Relaxed structures: Hf2ZrVN4

Films of Hf2ZrVN4 with (11-20) faces were cut to different thicknesses. Each has the bulk's composition, and bare surfaces. The in-plane lattice was held at the bulk's, and all atoms relaxed.

The (11-20) surface of Hf2ZrVN4 (R3m), 4.7 Å film, relaxed in r2SCAN:
24
Lattice="10.29 -0.0067 0 -0.9724 5.4019 0 0 0 16.1428" pbc="T T F"
Hf 5.917 2.079 6.401
Hf 8.838 0.68 6.529
N 9.765 2.671 6.536
N 5.1 0.148 6.65
N 2.448 1.36 6.553
N 6.944 4.095 6.552
Zr 0.574 4.777 6.595
V 3.25 2.977 6.837
N 10.207 0.016 8.071
V 3.857 0.81 8.071
N 7.491 1.337 8.071
Zr 0.917 2.02 8.071
N 4.786 2.66 8.071
Hf 8.385 3.396 8.071
N 1.939 4.068 8.071
Hf 5.451 4.748 8.071
V 3.25 2.977 9.306
N 5.1 0.148 9.493
Zr 0.574 4.777 9.548
Hf 8.838 0.68 9.614
N 2.448 1.36 9.59
N 9.765 2.671 9.606
N 6.944 4.095 9.591
Hf 5.917 2.079 9.742

The (11-20) surface of Hf2ZrVN4 (R3m), 4.7 Å film, relaxed in PBEsol:
24
Lattice="10.2422 0 0 -0.9644 5.3574 0 0 0 16.1428" pbc="T T F"
Hf 8.809 0.681 6.546
N 2.467 1.457 6.546
Hf 5.974 2.009 6.523
N 9.735 2.669 6.528
N 6.902 4.009 6.527
N 5 0.016 6.648
Zr 0.577 4.792 6.586
V 3.203 3.135 6.864
N 10.195 0.031 8.071
V 3.854 0.669 8.071
N 7.407 1.334 8.071
Zr 0.918 2.037 8.071
N 4.667 2.571 8.071
Hf 8.376 3.383 8.071
N 1.924 4.053 8.071
Hf 5.467 4.634 8.071
V 3.203 3.135 9.279
N 5 0.016 9.495
Hf 8.809 0.681 9.596
N 2.467 1.457 9.597
Hf 5.974 2.009 9.62
N 9.735 2.669 9.615
N 6.902 4.009 9.616
Zr 0.577 4.792 9.556

The (11-20) surface of Hf2ZrVN4 (R3m), 6.3 Å film, relaxed in r2SCAN:
32
Lattice="10.29 -0.0067 0 -0.9724 5.4019 0 0 0 17.7142" pbc="T T F"
Hf 8.895 0.73 6.386
N 2.459 1.459 6.497
Hf 6.031 2 6.499
N 9.773 2.615 6.544
Zr 0.578 4.92 6.517
N 5.062 0.078 6.627
N 6.922 3.994 6.567
V 3.208 3.132 6.925
V 3.748 0.653 7.885
N 10.23 0.012 8.017
N 7.444 1.328 8.036
Zr 0.971 2.052 8.047
Hf 8.415 3.399 7.983
N 1.949 4.099 8.032
Hf 5.477 4.676 7.979
N 4.643 2.607 8.106
N 4.156 5.308 9.608
Hf 8.901 0.698 9.731
N 2.435 1.398 9.683
Hf 5.963 1.975 9.735
N 9.744 2.713 9.697
N 6.958 4.028 9.679
Zr 0.485 4.753 9.667
V 3.261 3.354 9.83
V 3.695 0.431 10.789
N 7.408 1.293 11.147
N 4.576 2.779 11.088
Zr 1.064 2.22 11.197
N 1.973 4.16 11.217
Hf 5.545 4.701 11.215
N 9.286 5.316 11.17
Hf 8.409 3.431 11.328

The (11-20) surface of Hf2ZrVN4 (R3m), 6.3 Å film, relaxed in PBEsol:
32
Lattice="10.2422 0 0 -0.9644 5.3574 0 0 0 17.7142" pbc="T T F"
Hf 8.841 0.701 6.472
N 2.473 1.468 6.545
N 9.744 2.625 6.524
N 6.897 3.973 6.543
N 5.019 0.009 6.614
Hf 5.971 1.964 6.552
Zr 0.572 4.856 6.557
V 3.215 3.197 6.958
V 3.734 0.646 7.913
N 10.202 0.029 8.004
N 7.414 1.313 8.02
Zr 0.958 2.057 8.044
Hf 8.375 3.367 7.998
Hf 5.471 4.629 8.002
N 4.611 2.579 8.1
N 1.931 4.09 8.051
N 4.129 5.258 9.614
Hf 8.857 0.688 9.716
N 2.413 1.411 9.663
Hf 5.953 1.95 9.712
N 9.72 2.708 9.71
N 6.932 3.991 9.694
Zr 0.476 4.736 9.67
V 3.251 3.324 9.801
V 3.698 0.519 10.756
N 4.537 2.688 11.1
N 7.38 1.294 11.171
Zr 1.054 2.177 11.157
Hf 8.359 3.38 11.243
N 1.991 4.146 11.169
Hf 5.489 4.642 11.162
N 9.262 5.304 11.19

The (11-20) surface of Hf2ZrVN4 (R3m), 7.9 Å film, relaxed in r2SCAN:
40
Lattice="10.29 -0.0067 0 -0.9724 5.4019 0 0 0 19.2856" pbc="T T F"
Hf 8.787 0.732 6.447
Hf 5.931 1.999 6.422
N 2.469 1.389 6.522
N 9.794 2.641 6.534
N 6.919 4.079 6.58
Zr 0.602 4.832 6.577
N 5.042 0.108 6.687
V 3.236 3.042 6.882
Hf 8.399 3.416 7.91
N 10.275 -0.005 7.962
V 3.759 0.805 7.994
N 7.446 1.34 8.018
Zr 0.962 2.037 7.991
N 1.974 4.093 8.026
Hf 5.442 4.695 7.974
N 4.662 2.668 8.129
Hf 8.935 0.672 9.643
N 2.463 1.309 9.643
Hf 6.022 1.986 9.643
N 9.77 2.728 9.643
V 3.261 3.176 9.643
N 6.972 4.037 9.643
Zr 0.576 4.746 9.643
N 4.139 5.387 9.643
N 4.662 2.668 11.156
N 10.275 -0.005 11.323
V 3.759 0.805 11.292
N 7.446 1.34 11.268
Zr 0.962 2.037 11.294
N 1.974 4.093 11.26
Hf 5.442 4.695 11.312
Hf 8.399 3.416 11.376
V 3.236 3.042 12.403
N 5.042 0.108 12.598
N 6.919 4.079 12.705
Zr 0.602 4.832 12.709
Hf 8.787 0.732 12.839
N 2.469 1.389 12.764
N 9.794 2.641 12.751
Hf 5.931 1.999 12.864

The (11-20) surface of Hf2ZrVN4 (R3m), 7.9 Å film, relaxed in PBEsol:
40
Lattice="10.2422 0 0 -0.9644 5.3574 0 0 0 19.2856" pbc="T T F"
Hf 8.811 0.703 6.494
N 2.492 1.466 6.523
Hf 5.911 1.948 6.533
N 9.762 2.626 6.534
N 6.888 4.009 6.556
Zr 0.634 4.848 6.577
N 4.982 0.024 6.666
V 3.219 3.168 6.922
Hf 8.371 3.375 7.921
N 10.236 0.012 7.981
V 3.707 0.726 8.024
N 7.398 1.318 8.01
Zr 0.975 2.046 8.009
Hf 5.443 4.631 7.991
N 4.598 2.611 8.116
N 1.967 4.077 8.088
Hf 8.86 0.672 9.643
N 2.449 1.354 9.643
Hf 5.974 1.946 9.643
N 9.724 2.718 9.643
V 3.259 3.233 9.643
N 6.938 3.99 9.643
Zr 0.537 4.73 9.643
N 4.082 5.29 9.643
N 4.598 2.611 11.169
N 1.967 4.077 11.198
N 10.236 0.012 11.304
V 3.707 0.726 11.262
N 7.398 1.318 11.275
Zr 0.975 2.046 11.277
Hf 5.443 4.631 11.295
Hf 8.371 3.375 11.365
V 3.219 3.168 12.364
N 4.982 0.024 12.62
N 6.888 4.009 12.73
Zr 0.634 4.848 12.708
Hf 8.811 0.703 12.792
N 2.492 1.466 12.762
Hf 5.911 1.948 12.752
N 9.762 2.626 12.752
